Relaxed structures: WMo3N4

The amount of S in WMo3N4 was varied, by putting it in place of one N atom (next to 3 Mo and 3 W) in cells of 32 and 8 atoms. In each cell the atoms and the lattice relaxed.

S substituting for N (next to 3 Mo and 3 W) in WMo3N4 (P-6m2), 6.25% S, relaxed in PBEsol (VASP):
{"group": "P3m1", "cell": {"a": 5.727, "c": 11.448}, "sites": [["Mo", "1b", "1/3", "2/3", 0.2525], ["Mo", "1b", "1/3", "2/3", 0.5008], ["Mo", "1b", "1/3", "2/3", 0.7461], ["Mo", "3d", 0.332, 0.166, 0.5028], ["Mo", "3d", 0.3325, 0.1662, 0.7473], ["Mo", "3d", 0.3534, 0.1767, 0.2593], ["N", "1a", 0, 0, 0.8783], ["N", "1c", "2/3", "1/3", 0.3901], ["N", "1c", "2/3", "1/3", 0.6235], ["N", "3d", 0.005, 0.5025, 0.8753], ["N", "3d", 0.1664, 0.3328, 0.6204], ["N", "3d", 0.1678, 0.3357, 0.3797], ["N", "3d", 0.5018, 0.0035, 0.1146], ["S", "1a", 0, 0, 0.1318], ["W", "1b", "1/3", "2/3", 0.9981], ["W", "3d", 0.342, 0.171, 0.9935]]}

S substituting for N (next to 3 Mo and 3 W) in WMo3N4 (P-6m2), 25% S, relaxed in PBEsol (VASP):
8
Lattice="2.8924 0 0 -1.4462 2.5049 0 0 0 12.011" pbc="T T T"
S 0 1.67 1.466
Mo 0 0 3.36
N 1.446 0.835 4.722
Mo 0 0 6.115
N 1.446 0.835 7.452
Mo 0 0 8.907
N 0 1.67 10.33
W 0 0 11.698
